Relaxed structures: C10H4Cl5NO2S

A uniaxial stress strained C10H4Cl5NO2S along [001]. Positive strain is tensile. The atoms and the rest of the lattice relaxed, so that the only stress is the imposed one.

C10H4Cl5NO2S (P-1), relaxed in r2SCAN+D3(BJ) (our DFT code):
{"group": "P-1", "cell": {"a": 6.612, "b": 10.596, "c": 10.706, "alpha": 69.24, "beta": 84.95, "gamma": 80.2}, "sites": [["C", "2i", 0.0838, 0.1369, 0.7258], ["C", "2i", 0.0962, 0.9002, 0.2848], ["C", "2i", 0.1536, 0.2619, 0.6341], ["C", "2i", 0.2391, 0.2749, 0.5093], ["C", "2i", 0.2461, 0.3854, 0.167], ["C", "2i", 0.3, 0.3562, 0.051], ["C", "2i", 0.3415, 0.693, 0.8905], ["C", "2i", 0.3962, 0.6637, 0.7745], ["C", "2i", 0.3976, 0.3736, 0.2547], ["C", "2i", 0.4943, 0.6839, 0.9758], ["Cl", "2i", 0.1747, 0.0492, 0.1839], ["Cl", "2i", 0.2496, 0.0346, 0.8495], ["Cl", "2i", 0.2605, 0.134, 0.4634], ["Cl", "2i", 0.2641, 0.7974, 0.4062], ["Cl", "2i", 0.4275, 0.7236, 0.1188], ["H", "2i", 0.0874, 0.4188, 0.1891], ["H", "2i", 0.1828, 0.7237, 0.9145], ["H", "2i", 0.1857, 0.3649, 0.9809], ["H", "2i", 0.2794, 0.669, 0.7073], ["N", "2i", 0.1362, 0.3712, 0.6835], ["O", "2i", 0.056, 0.3547, 0.7955], ["O", "2i", 0.201, 0.4777, 0.6126], ["S", "2i", 0.3295, 0.4194, 0.3989]]}

C10H4Cl5NO2S (P-1), relaxed in rVV10 (our DFT code):
{"group": "P-1", "cell": {"a": 6.565, "b": 10.518, "c": 10.682, "alpha": 69.43, "beta": 85.36, "gamma": 80.3}, "sites": [["C", "2i", 0.0867, 0.1348, 0.7285], ["C", "2i", 0.094, 0.9041, 0.2836], ["C", "2i", 0.1574, 0.2605, 0.6355], ["C", "2i", 0.244, 0.2721, 0.5104], ["C", "2i", 0.2499, 0.3842, 0.1645], ["C", "2i", 0.3037, 0.3557, 0.0469], ["C", "2i", 0.3332, 0.6963, 0.8926], ["C", "2i", 0.3877, 0.6677, 0.775], ["C", "2i", 0.4038, 0.3708, 0.2538], ["C", "2i", 0.4884, 0.6854, 0.9796], ["Cl", "2i", 0.1743, 0.055, 0.1819], ["Cl", "2i", 0.2533, 0.0338, 0.8567], ["Cl", "2i", 0.263, 0.8014, 0.4091], ["Cl", "2i", 0.2664, 0.1278, 0.4653], ["Cl", "2i", 0.4215, 0.724, 0.1253], ["H", "2i", 0.0895, 0.419, 0.186], ["H", "2i", 0.1726, 0.7278, 0.9162], ["H", "2i", 0.1874, 0.3661, 0.9754], ["H", "2i", 0.2687, 0.6741, 0.7067], ["N", "2i", 0.1372, 0.3731, 0.6834], ["O", "2i", 0.0529, 0.3586, 0.7961], ["O", "2i", 0.2033, 0.4818, 0.6107], ["S", "2i", 0.3353, 0.4186, 0.3989]]}

C10H4Cl5NO2S (P-1), relaxed in BEEF-vdW (VASP):
{"group": "P-1", "cell": {"a": 6.892, "b": 10.945, "c": 10.982, "alpha": 70.92, "beta": 80.47, "gamma": 85.29}, "sites": [["C", "2i", 0.0733, 0.2852, 0.8979], ["C", "2i", 0.1017, 0.7228, 0.1382], ["C", "2i", 0.1655, 0.6349, 0.2588], ["C", "2i", 0.2492, 0.5134, 0.2699], ["C", "2i", 0.2525, 0.1771, 0.3763], ["C", "2i", 0.3063, 0.0618, 0.3499], ["C", "2i", 0.3492, 0.8805, 0.6935], ["C", "2i", 0.3969, 0.2644, 0.3656], ["C", "2i", 0.4039, 0.7651, 0.6675], ["C", "2i", 0.4947, 0.9654, 0.6857], ["Cl", "2i", 0.1483, 0.1867, 0.0393], ["Cl", "2i", 0.2384, 0.4, 0.8009], ["Cl", "2i", 0.2672, 0.8384, 0.0415], ["Cl", "2i", 0.2765, 0.4676, 0.1324], ["Cl", "2i", 0.4262, 0.1077, 0.7205], ["H", "2i", 0.0992, 0.1986, 0.4062], ["H", "2i", 0.196, 0.9043, 0.7202], ["H", "2i", 0.1966, 0.9932, 0.3577], ["H", "2i", 0.2921, 0.6991, 0.672], ["N", "2i", 0.1412, 0.6843, 0.3663], ["O", "2i", 0.0579, 0.7928, 0.3524], ["O", "2i", 0.2041, 0.6169, 0.4694], ["S", "2i", 0.3297, 0.4068, 0.4095]]}

C10H4Cl5NO2S (P-1), relaxed in HSE06+D3(BJ) (our DFT code):
{"group": "P-1", "cell": {"a": 6.666, "b": 10.652, "c": 10.696, "alpha": 69.8, "beta": 84.97, "gamma": 80.51}, "sites": [["C", "2i", 0.0883, 0.1374, 0.7253], ["C", "2i", 0.0897, 0.8993, 0.2859], ["C", "2i", 0.1575, 0.2614, 0.6342], ["C", "2i", 0.2422, 0.274, 0.5103], ["C", "2i", 0.2494, 0.385, 0.1677], ["C", "2i", 0.3033, 0.3561, 0.0518], ["C", "2i", 0.3438, 0.6958, 0.8875], ["C", "2i", 0.398, 0.3716, 0.2568], ["C", "2i", 0.3986, 0.667, 0.7715], ["C", "2i", 0.4936, 0.685, 0.9742], ["Cl", "2i", 0.1688, 0.0461, 0.1861], ["Cl", "2i", 0.2509, 0.0372, 0.848], ["Cl", "2i", 0.2546, 0.7989, 0.4065], ["Cl", "2i", 0.2652, 0.1346, 0.4637], ["Cl", "2i", 0.4262, 0.7234, 0.1172], ["H", "2i", 0.0925, 0.4197, 0.1888], ["H", "2i", 0.1866, 0.7274, 0.9106], ["H", "2i", 0.1906, 0.3661, 0.9808], ["H", "2i", 0.2833, 0.6737, 0.7034], ["N", "2i", 0.1384, 0.3706, 0.6839], ["O", "2i", 0.0584, 0.3548, 0.7942], ["O", "2i", 0.2024, 0.4748, 0.6141], ["S", "2i", 0.3303, 0.4174, 0.4006]]}

C10H4Cl5NO2S (P-1), relaxed in rev-vdW-DF2 (CP2K):
{"group": "P-1", "cell": {"a": 6.592, "b": 10.582, "c": 10.69, "alpha": 69.16, "beta": 84.91, "gamma": 80.43}, "sites": [["C", "2i", 0.0854, 0.1348, 0.7281], ["C", "2i", 0.0952, 0.9035, 0.2844], ["C", "2i", 0.156, 0.2606, 0.6359], ["C", "2i", 0.2435, 0.2737, 0.5102], ["C", "2i", 0.2495, 0.3862, 0.1657], ["C", "2i", 0.303, 0.3572, 0.0485], ["C", "2i", 0.3355, 0.6944, 0.8924], ["C", "2i", 0.3898, 0.665, 0.7752], ["C", "2i", 0.4027, 0.3733, 0.2542], ["C", "2i", 0.4901, 0.6841, 0.9784], ["Cl", "2i", 0.1763, 0.0544, 0.1837], ["Cl", "2i", 0.2506, 0.0324, 0.8549], ["Cl", "2i", 0.2621, 0.7995, 0.409], ["Cl", "2i", 0.2668, 0.1307, 0.4646], ["Cl", "2i", 0.4238, 0.7247, 0.123], ["H", "2i", 0.0897, 0.4206, 0.1882], ["H", "2i", 0.1757, 0.7262, 0.9167], ["H", "2i", 0.1875, 0.3668, 0.9773], ["H", "2i", 0.2714, 0.6709, 0.7074], ["N", "2i", 0.1354, 0.3713, 0.6845], ["O", "2i", 0.0509, 0.355, 0.7981], ["O", "2i", 0.2013, 0.4804, 0.6115], ["S", "2i", 0.3338, 0.4205, 0.3991]]}

C10H4Cl5NO2S (P-1), -1% uniaxial strain along [001], relaxed in r2SCAN+D3(BJ) (our DFT code):
{"group": "P-1", "cell": {"a": 6.652, "b": 10.599, "c": 10.613, "alpha": 69.54, "beta": 79.66, "gamma": 84.93}, "sites": [["C", "2i", 0.0874, 0.2862, 0.9015], ["C", "2i", 0.0904, 0.726, 0.1355], ["C", "2i", 0.1579, 0.6351, 0.2607], ["C", "2i", 0.2458, 0.5098, 0.2741], ["C", "2i", 0.2483, 0.167, 0.3837], ["C", "2i", 0.3005, 0.0495, 0.3546], ["C", "2i", 0.3411, 0.8956, 0.6904], ["C", "2i", 0.3942, 0.778, 0.6614], ["C", "2i", 0.4006, 0.2537, 0.3739], ["C", "2i", 0.4945, 0.9798, 0.6833], ["Cl", "2i", 0.1643, 0.186, 0.0501], ["Cl", "2i", 0.2542, 0.4092, 0.7987], ["Cl", "2i", 0.2559, 0.8506, 0.0328], ["Cl", "2i", 0.273, 0.4627, 0.1333], ["Cl", "2i", 0.4296, 0.125, 0.7224], ["H", "2i", 0.0901, 0.191, 0.4155], ["H", "2i", 0.183, 0.9218, 0.7194], ["H", "2i", 0.1855, 0.9801, 0.362], ["H", "2i", 0.2769, 0.7115, 0.6654], ["N", "2i", 0.1341, 0.6856, 0.3702], ["O", "2i", 0.0501, 0.7974, 0.3538], ["O", "2i", 0.1973, 0.6157, 0.4767], ["S", "2i", 0.3332, 0.4, 0.4189]]}

C10H4Cl5NO2S (P-1), -1% uniaxial strain along [001], relaxed in rVV10 (our DFT code):
{"group": "P-1", "cell": {"a": 6.612, "b": 10.529, "c": 10.577, "alpha": 69.72, "beta": 85.54, "gamma": 79.91}, "sites": [["C", "2i", 0.0873, 0.9047, 0.2849], ["C", "2i", 0.0915, 0.1339, 0.7284], ["C", "2i", 0.1598, 0.2599, 0.6363], ["C", "2i", 0.2485, 0.2718, 0.5109], ["C", "2i", 0.2507, 0.3817, 0.1647], ["C", "2i", 0.3032, 0.3532, 0.046], ["C", "2i", 0.3343, 0.6929, 0.8969], ["C", "2i", 0.3875, 0.6644, 0.778], ["C", "2i", 0.4051, 0.3713, 0.253], ["C", "2i", 0.4898, 0.6848, 0.9829], ["Cl", "2i", 0.1661, 0.0552, 0.1835], ["Cl", "2i", 0.2557, 0.8018, 0.4115], ["Cl", "2i", 0.2585, 0.032, 0.8571], ["Cl", "2i", 0.2757, 0.1275, 0.4647], ["Cl", "2i", 0.4245, 0.7229, 0.1305], ["H", "2i", 0.0909, 0.4143, 0.188], ["H", "2i", 0.1745, 0.7221, 0.9224], ["H", "2i", 0.1864, 0.3616, 0.975], ["H", "2i", 0.2684, 0.6685, 0.7104], ["N", "2i", 0.1339, 0.3726, 0.6849], ["O", "2i", 0.0459, 0.3583, 0.7973], ["O", "2i", 0.1986, 0.4814, 0.6133], ["S", "2i", 0.3372, 0.4183, 0.4001]]}

C10H4Cl5NO2S (P-1), -1% uniaxial strain along [001], relaxed in BEEF-vdW (VASP):
{"group": "P-1", "cell": {"a": 6.936, "b": 10.832, "c": 11.004, "alpha": 71.11, "beta": 80.08, "gamma": 85.2}, "sites": [["C", "2i", 0.0664, 0.2874, 0.8988], ["C", "2i", 0.1061, 0.7224, 0.1377], ["C", "2i", 0.1683, 0.6351, 0.2586], ["C", "2i", 0.2541, 0.513, 0.2702], ["C", "2i", 0.2561, 0.1756, 0.3753], ["C", "2i", 0.3094, 0.0593, 0.3482], ["C", "2i", 0.3472, 0.8854, 0.6908], ["C", "2i", 0.4002, 0.2624, 0.3669], ["C", "2i", 0.4014, 0.7688, 0.6643], ["C", "2i", 0.4924, 0.9696, 0.6855], ["Cl", "2i", 0.1399, 0.1893, 0.0401], ["Cl", "2i", 0.2297, 0.4043, 0.8024], ["Cl", "2i", 0.2702, 0.8396, 0.041], ["Cl", "2i", 0.286, 0.4658, 0.1332], ["Cl", "2i", 0.4247, 0.1132, 0.721], ["H", "2i", 0.1033, 0.1984, 0.4038], ["H", "2i", 0.1946, 0.9106, 0.716], ["H", "2i", 0.1998, 0.9912, 0.3543], ["H", "2i", 0.2899, 0.7033, 0.667], ["N", "2i", 0.1394, 0.6857, 0.3658], ["O", "2i", 0.0536, 0.7944, 0.3516], ["O", "2i", 0.201, 0.6189, 0.4689], ["S", "2i", 0.3326, 0.4068, 0.4101]]}

C10H4Cl5NO2S (P-1), -1% uniaxial strain along [001], relaxed in HSE06+D3(BJ) (our DFT code):
{"group": "P-1", "cell": {"a": 6.714, "b": 10.586, "c": 10.666, "alpha": 70.2, "beta": 79.98, "gamma": 85.04}, "sites": [["C", "2i", 0.0795, 0.2873, 0.9006], ["C", "2i", 0.0962, 0.7252, 0.1361], ["C", "2i", 0.1623, 0.6352, 0.2605], ["C", "2i", 0.2491, 0.5108, 0.2735], ["C", "2i", 0.2519, 0.1676, 0.3835], ["C", "2i", 0.3049, 0.0502, 0.3545], ["C", "2i", 0.3427, 0.892, 0.6925], ["C", "2i", 0.3966, 0.7745, 0.6637], ["C", "2i", 0.4007, 0.2559, 0.3724], ["C", "2i", 0.4927, 0.9778, 0.6842], ["Cl", "2i", 0.1563, 0.188, 0.0469], ["Cl", "2i", 0.244, 0.4089, 0.8004], ["Cl", "2i", 0.2592, 0.8482, 0.0357], ["Cl", "2i", 0.2784, 0.4626, 0.1343], ["Cl", "2i", 0.4265, 0.1228, 0.7224], ["H", "2i", 0.0954, 0.1903, 0.4164], ["H", "2i", 0.1861, 0.9169, 0.7222], ["H", "2i", 0.192, 0.9798, 0.3627], ["H", "2i", 0.2814, 0.707, 0.6684], ["N", "2i", 0.1368, 0.686, 0.3696], ["O", "2i", 0.0537, 0.7962, 0.3539], ["O", "2i", 0.1985, 0.6174, 0.4739], ["S", "2i", 0.333, 0.4018, 0.4174]]}

C10H4Cl5NO2S (P-1), -1% uniaxial strain along [001], relaxed in rev-vdW-DF2 (CP2K):
{"group": "P-1", "cell": {"a": 6.633, "b": 10.586, "c": 10.601, "alpha": 69.26, "beta": 80.01, "gamma": 84.61}, "sites": [["C", "2i", 0.0873, 0.7298, 0.1335], ["C", "2i", 0.0906, 0.2853, 0.9044], ["C", "2i", 0.1578, 0.6383, 0.2592], ["C", "2i", 0.2483, 0.5119, 0.2725], ["C", "2i", 0.2497, 0.1667, 0.3845], ["C", "2i", 0.3007, 0.0476, 0.3561], ["C", "2i", 0.3376, 0.8985, 0.6921], ["C", "2i", 0.3894, 0.7794, 0.6633], ["C", "2i", 0.4043, 0.2534, 0.3731], ["C", "2i", 0.4934, 0.9827, 0.6832], ["Cl", "2i", 0.1716, 0.1862, 0.0554], ["Cl", "2i", 0.2499, 0.8582, 0.0301], ["Cl", "2i", 0.2541, 0.4122, 0.7998], ["Cl", "2i", 0.2761, 0.4656, 0.1296], ["Cl", "2i", 0.4302, 0.1297, 0.723], ["H", "2i", 0.0908, 0.1919, 0.4173], ["H", "2i", 0.1788, 0.9257, 0.7222], ["H", "2i", 0.1841, 0.9777, 0.3647], ["H", "2i", 0.2701, 0.7128, 0.6683], ["N", "2i", 0.1328, 0.6875, 0.37], ["O", "2i", 0.0436, 0.8009, 0.3547], ["O", "2i", 0.2001, 0.6151, 0.4786], ["S", "2i", 0.3373, 0.4007, 0.4193]]}

C10H4Cl5NO2S (P-1), -2% uniaxial strain along [001], relaxed in r2SCAN+D3(BJ) (our DFT code):
{"group": "P-1", "cell": {"a": 6.703, "b": 10.491, "c": 10.634, "alpha": 69.74, "beta": 79.18, "gamma": 84.94}, "sites": [["C", "2i", 0.081, 0.2877, 0.9023], ["C", "2i", 0.0943, 0.7267, 0.1343], ["C", "2i", 0.16, 0.6369, 0.2598], ["C", "2i", 0.2489, 0.1679, 0.3816], ["C", "2i", 0.2503, 0.5112, 0.2736], ["C", "2i", 0.3, 0.0492, 0.3522], ["C", "2i", 0.3426, 0.8999, 0.6869], ["C", "2i", 0.3947, 0.7809, 0.6577], ["C", "2i", 0.4014, 0.2534, 0.3747], ["C", "2i", 0.4961, 0.9827, 0.6827], ["Cl", "2i", 0.1565, 0.1887, 0.0508], ["Cl", "2i", 0.2459, 0.4127, 0.799], ["Cl", "2i", 0.2583, 0.8529, 0.0308], ["Cl", "2i", 0.2832, 0.463, 0.1329], ["Cl", "2i", 0.4326, 0.1297, 0.7218], ["H", "2i", 0.0915, 0.1939, 0.4111], ["H", "2i", 0.1849, 0.9806, 0.3575], ["H", "2i", 0.1855, 0.9281, 0.7136], ["H", "2i", 0.2775, 0.7154, 0.6593], ["N", "2i", 0.1305, 0.6885, 0.3691], ["O", "2i", 0.0429, 0.8001, 0.3526], ["O", "2i", 0.1928, 0.6198, 0.4755], ["S", "2i", 0.3346, 0.4019, 0.4187]]}

C10H4Cl5NO2S (P-1), -2% uniaxial strain along [001], relaxed in rVV10 (our DFT code):
{"group": "P-1", "cell": {"a": 6.661, "b": 10.469, "c": 10.553, "alpha": 69.91, "beta": 79.44, "gamma": 85.37}, "sites": [["C", "2i", 0.0821, 0.2863, 0.9056], ["C", "2i", 0.0942, 0.7292, 0.1326], ["C", "2i", 0.1612, 0.6382, 0.259], ["C", "2i", 0.2514, 0.1657, 0.3803], ["C", "2i", 0.2527, 0.5122, 0.2715], ["C", "2i", 0.3022, 0.0456, 0.3515], ["C", "2i", 0.3362, 0.9016, 0.69], ["C", "2i", 0.3878, 0.7812, 0.6613], ["C", "2i", 0.4062, 0.2526, 0.3723], ["C", "2i", 0.492, 0.9861, 0.6843], ["Cl", "2i", 0.1598, 0.1861, 0.0559], ["Cl", "2i", 0.2482, 0.4147, 0.802], ["Cl", "2i", 0.2597, 0.8589, 0.0298], ["Cl", "2i", 0.2853, 0.4646, 0.1276], ["Cl", "2i", 0.4289, 0.1355, 0.7226], ["H", "2i", 0.0925, 0.1911, 0.4112], ["H", "2i", 0.1775, 0.9294, 0.7176], ["H", "2i", 0.1849, 0.9757, 0.3583], ["H", "2i", 0.2685, 0.7146, 0.6638], ["N", "2i", 0.1297, 0.6882, 0.3712], ["O", "2i", 0.0381, 0.8005, 0.3564], ["O", "2i", 0.1935, 0.6179, 0.4799], ["S", "2i", 0.3391, 0.402, 0.4183]]}

C10H4Cl5NO2S (P-1), -2% uniaxial strain along [001], relaxed in BEEF-vdW (VASP):
{"group": "P-1", "cell": {"a": 6.982, "b": 10.721, "c": 11.026, "alpha": 71.27, "beta": 79.78, "gamma": 85.03}, "sites": [["C", "2i", 0.0624, 0.2889, 0.9001], ["C", "2i", 0.1077, 0.7229, 0.1365], ["C", "2i", 0.169, 0.6366, 0.2576], ["C", "2i", 0.257, 0.5137, 0.2701], ["C", "2i", 0.2574, 0.1751, 0.375], ["C", "2i", 0.3098, 0.0577, 0.3474], ["C", "2i", 0.3481, 0.8895, 0.6887], ["C", "2i", 0.4014, 0.2614, 0.3682], ["C", "2i", 0.4014, 0.7716, 0.6618], ["C", "2i", 0.4931, 0.973, 0.6852], ["Cl", "2i", 0.1351, 0.1917, 0.0415], ["Cl", "2i", 0.2233, 0.4077, 0.8039], ["Cl", "2i", 0.2699, 0.8415, 0.0394], ["Cl", "2i", 0.2931, 0.4649, 0.1336], ["Cl", "2i", 0.4268, 0.118, 0.7216], ["H", "2i", 0.1054, 0.1993, 0.4024], ["H", "2i", 0.1964, 0.9161, 0.7129], ["H", "2i", 0.2003, 0.99, 0.3523], ["H", "2i", 0.2902, 0.7066, 0.6632], ["N", "2i", 0.1363, 0.6887, 0.3642], ["O", "2i", 0.0481, 0.7977, 0.3494], ["O", "2i", 0.1971, 0.623, 0.4674], ["S", "2i", 0.3339, 0.408, 0.4103]]}

C10H4Cl5NO2S (P-1), -2% uniaxial strain along [001], relaxed in HSE06+D3(BJ) (our DFT code):
{"group": "P-1", "cell": {"a": 6.767, "b": 10.478, "c": 10.678, "alpha": 70.47, "beta": 79.47, "gamma": 85.01}, "sites": [["C", "2i", 0.0735, 0.2887, 0.9015], ["C", "2i", 0.0998, 0.7259, 0.1348], ["C", "2i", 0.1641, 0.6371, 0.2595], ["C", "2i", 0.2523, 0.1688, 0.3811], ["C", "2i", 0.253, 0.5122, 0.2731], ["C", "2i", 0.3042, 0.0501, 0.352], ["C", "2i", 0.3443, 0.8964, 0.6886], ["C", "2i", 0.3972, 0.7774, 0.6598], ["C", "2i", 0.4013, 0.2558, 0.3732], ["C", "2i", 0.4943, 0.9807, 0.6836], ["Cl", "2i", 0.1489, 0.1906, 0.0477], ["Cl", "2i", 0.2361, 0.4119, 0.8008], ["Cl", "2i", 0.2616, 0.8501, 0.0334], ["Cl", "2i", 0.2879, 0.4627, 0.1339], ["Cl", "2i", 0.4295, 0.1275, 0.7218], ["H", "2i", 0.0964, 0.1936, 0.4115], ["H", "2i", 0.1886, 0.9235, 0.7157], ["H", "2i", 0.191, 0.9806, 0.3578], ["H", "2i", 0.282, 0.7109, 0.6621], ["N", "2i", 0.1332, 0.6892, 0.3684], ["O", "2i", 0.0471, 0.7994, 0.3524], ["O", "2i", 0.1935, 0.6218, 0.4728], ["S", "2i", 0.3339, 0.4039, 0.4173]]}

C10H4Cl5NO2S (P-1), -2% uniaxial strain along [001], relaxed in rev-vdW-DF2 (CP2K):
{"group": "P-1", "cell": {"a": 6.682, "b": 10.478, "c": 10.632, "alpha": 69.47, "beta": 79.28, "gamma": 84.18}, "sites": [["C", "2i", 0.0844, 0.2867, 0.9063], ["C", "2i", 0.0903, 0.7312, 0.1311], ["C", "2i", 0.1589, 0.6418, 0.2574], ["C", "2i", 0.2486, 0.1692, 0.3841], ["C", "2i", 0.2519, 0.5144, 0.2724], ["C", "2i", 0.2983, 0.0489, 0.3549], ["C", "2i", 0.3405, 0.9026, 0.6884], ["C", "2i", 0.3911, 0.7823, 0.6588], ["C", "2i", 0.4037, 0.2539, 0.3756], ["C", "2i", 0.4967, 0.9847, 0.6825], ["Cl", "2i", 0.164, 0.1896, 0.0572], ["Cl", "2i", 0.2452, 0.4154, 0.8008], ["Cl", "2i", 0.251, 0.8605, 0.0264], ["Cl", "2i", 0.2864, 0.4653, 0.1306], ["Cl", "2i", 0.4351, 0.133, 0.7236], ["H", "2i", 0.0902, 0.197, 0.415], ["H", "2i", 0.1812, 0.9804, 0.3615], ["H", "2i", 0.1824, 0.9324, 0.7171], ["H", "2i", 0.2715, 0.7172, 0.6617], ["N", "2i", 0.1276, 0.694, 0.3666], ["O", "2i", 0.035, 0.8079, 0.3494], ["O", "2i", 0.1935, 0.6243, 0.4755], ["S", "2i", 0.3373, 0.4042, 0.4199]]}

C10H4Cl5NO2S (P-1), -3% uniaxial strain along [001], relaxed in r2SCAN+D3(BJ) (our DFT code):
{"group": "P-1", "cell": {"a": 6.755, "b": 10.384, "c": 10.664, "alpha": 69.81, "beta": 78.63, "gamma": 84.63}, "sites": [["C", "2i", 0.0762, 0.2896, 0.9033], ["C", "2i", 0.096, 0.7277, 0.133], ["C", "2i", 0.1607, 0.6391, 0.2587], ["C", "2i", 0.2485, 0.1686, 0.3805], ["C", "2i", 0.2536, 0.5127, 0.2733], ["C", "2i", 0.2984, 0.0488, 0.3506], ["C", "2i", 0.3456, 0.9049, 0.684], ["C", "2i", 0.3964, 0.7846, 0.6545], ["C", "2i", 0.4011, 0.2525, 0.376], ["C", "2i", 0.499, 0.986, 0.6823], ["Cl", "2i", 0.1507, 0.1921, 0.0518], ["Cl", "2i", 0.2379, 0.4169, 0.7995], ["Cl", "2i", 0.2572, 0.8557, 0.0286], ["Cl", "2i", 0.2926, 0.4632, 0.133], ["Cl", "2i", 0.4372, 0.1345, 0.722], ["H", "2i", 0.092, 0.197, 0.4083], ["H", "2i", 0.1831, 0.9813, 0.3542], ["H", "2i", 0.1895, 0.9355, 0.7092], ["H", "2i", 0.2793, 0.7202, 0.6543], ["N", "2i", 0.1259, 0.6921, 0.3673], ["O", "2i", 0.0351, 0.8039, 0.3503], ["O", "2i", 0.1871, 0.6245, 0.4738], ["S", "2i", 0.335, 0.4035, 0.4189]]}

C10H4Cl5NO2S (P-1), -3% uniaxial strain along [001], relaxed in rVV10 (our DFT code):
{"group": "P-1", "cell": {"a": 6.709, "b": 10.363, "c": 10.57, "alpha": 70.13, "beta": 79.24, "gamma": 85.42}, "sites": [["C", "2i", 0.0766, 0.2876, 0.9068], ["C", "2i", 0.0971, 0.7298, 0.1317], ["C", "2i", 0.1624, 0.6397, 0.2584], ["C", "2i", 0.2534, 0.1659, 0.3789], ["C", "2i", 0.2563, 0.5134, 0.2715], ["C", "2i", 0.3034, 0.0448, 0.3495], ["C", "2i", 0.3369, 0.9048, 0.6876], ["C", "2i", 0.3877, 0.7833, 0.6584], ["C", "2i", 0.4077, 0.2522, 0.3732], ["C", "2i", 0.4922, 0.9886, 0.6843], ["Cl", "2i", 0.1529, 0.1883, 0.0572], ["Cl", "2i", 0.2409, 0.4178, 0.8034], ["Cl", "2i", 0.2616, 0.8605, 0.0284], ["Cl", "2i", 0.2938, 0.4647, 0.1278], ["Cl", "2i", 0.4302, 0.1396, 0.7229], ["H", "2i", 0.0953, 0.1926, 0.4082], ["H", "2i", 0.1792, 0.934, 0.7136], ["H", "2i", 0.1863, 0.9753, 0.3546], ["H", "2i", 0.2689, 0.7172, 0.659], ["N", "2i", 0.1259, 0.6905, 0.3705], ["O", "2i", 0.0315, 0.8028, 0.3553], ["O", "2i", 0.1881, 0.6211, 0.4795], ["S", "2i", 0.3405, 0.4036, 0.4186]]}

C10H4Cl5NO2S (P-1), -3% uniaxial strain along [001], relaxed in BEEF-vdW (VASP):
{"group": "P-1", "cell": {"a": 7.036, "b": 10.613, "c": 11.045, "alpha": 71.56, "beta": 79.3, "gamma": 84.51}, "sites": [["C", "2i", 0.0569, 0.2914, 0.9011], ["C", "2i", 0.1095, 0.7239, 0.1358], ["C", "2i", 0.1703, 0.6391, 0.2571], ["C", "2i", 0.2596, 0.1765, 0.3744], ["C", "2i", 0.2613, 0.5155, 0.2704], ["C", "2i", 0.311, 0.0578, 0.3461], ["C", "2i", 0.3483, 0.8938, 0.6866], ["C", "2i", 0.4006, 0.7746, 0.659], ["C", "2i", 0.4035, 0.2613, 0.3696], ["C", "2i", 0.4931, 0.9757, 0.6852], ["Cl", "2i", 0.1287, 0.1967, 0.043], ["Cl", "2i", 0.2135, 0.4126, 0.805], ["Cl", "2i", 0.2676, 0.8445, 0.0385], ["Cl", "2i", 0.3034, 0.465, 0.1343], ["Cl", "2i", 0.4284, 0.1223, 0.7228], ["H", "2i", 0.1085, 0.2029, 0.4008], ["H", "2i", 0.1975, 0.9228, 0.7097], ["H", "2i", 0.2016, 0.9912, 0.3495], ["H", "2i", 0.2895, 0.7107, 0.6589], ["N", "2i", 0.1328, 0.6931, 0.363], ["O", "2i", 0.0418, 0.8026, 0.3476], ["O", "2i", 0.1925, 0.6287, 0.4664], ["S", "2i", 0.3361, 0.4104, 0.4109]]}

C10H4Cl5NO2S (P-1), -3% uniaxial strain along [001], relaxed in HSE06+D3(BJ) (our DFT code):
{"group": "P-1", "cell": {"a": 6.825, "b": 10.372, "c": 10.693, "alpha": 70.76, "beta": 78.96, "gamma": 84.62}, "sites": [["C", "2i", 0.0667, 0.2908, 0.9033], ["C", "2i", 0.1026, 0.7269, 0.1335], ["C", "2i", 0.166, 0.6394, 0.2583], ["C", "2i", 0.2544, 0.1698, 0.3801], ["C", "2i", 0.2578, 0.5139, 0.2724], ["C", "2i", 0.3051, 0.0496, 0.3508], ["C", "2i", 0.345, 0.9011, 0.6867], ["C", "2i", 0.3966, 0.7804, 0.6577], ["C", "2i", 0.4034, 0.2555, 0.3738], ["C", "2i", 0.4948, 0.9841, 0.6834], ["Cl", "2i", 0.1409, 0.1943, 0.0495], ["Cl", "2i", 0.2252, 0.4168, 0.8033], ["Cl", "2i", 0.2606, 0.8534, 0.0325], ["Cl", "2i", 0.2986, 0.4628, 0.1336], ["Cl", "2i", 0.4318, 0.1328, 0.7219], ["H", "2i", 0.0995, 0.1969, 0.4093], ["H", "2i", 0.1904, 0.9306, 0.7127], ["H", "2i", 0.1918, 0.9811, 0.3555], ["H", "2i", 0.2816, 0.7149, 0.6588], ["N", "2i", 0.1299, 0.6931, 0.3669], ["O", "2i", 0.0403, 0.8033, 0.3506], ["O", "2i", 0.1897, 0.6271, 0.4712], ["S", "2i", 0.3366, 0.4063, 0.4169]]}

C10H4Cl5NO2S (P-1), -3% uniaxial strain along [001], relaxed in rev-vdW-DF2 (CP2K):
{"group": "P-1", "cell": {"a": 6.736, "b": 10.371, "c": 10.635, "alpha": 69.73, "beta": 79.04, "gamma": 84.5}, "sites": [["C", "2i", 0.0773, 0.2889, 0.9065], ["C", "2i", 0.0954, 0.7304, 0.1308], ["C", "2i", 0.1618, 0.6415, 0.2574], ["C", "2i", 0.2505, 0.1679, 0.3816], ["C", "2i", 0.2563, 0.5139, 0.2725], ["C", "2i", 0.2998, 0.0467, 0.3518], ["C", "2i", 0.3412, 0.9066, 0.6855], ["C", "2i", 0.3913, 0.7853, 0.6555], ["C", "2i", 0.4048, 0.2522, 0.3762], ["C", "2i", 0.4965, 0.9882, 0.6826], ["Cl", "2i", 0.1554, 0.1914, 0.0569], ["Cl", "2i", 0.2369, 0.4195, 0.8015], ["Cl", "2i", 0.2558, 0.8609, 0.0258], ["Cl", "2i", 0.295, 0.4642, 0.1305], ["Cl", "2i", 0.4352, 0.1382, 0.7237], ["H", "2i", 0.0929, 0.1967, 0.4105], ["H", "2i", 0.1832, 0.9785, 0.3563], ["H", "2i", 0.1841, 0.9376, 0.712], ["H", "2i", 0.2726, 0.7206, 0.6558], ["N", "2i", 0.126, 0.6941, 0.367], ["O", "2i", 0.031, 0.8076, 0.35], ["O", "2i", 0.1901, 0.6249, 0.4759], ["S", "2i", 0.3385, 0.4041, 0.4203]]}
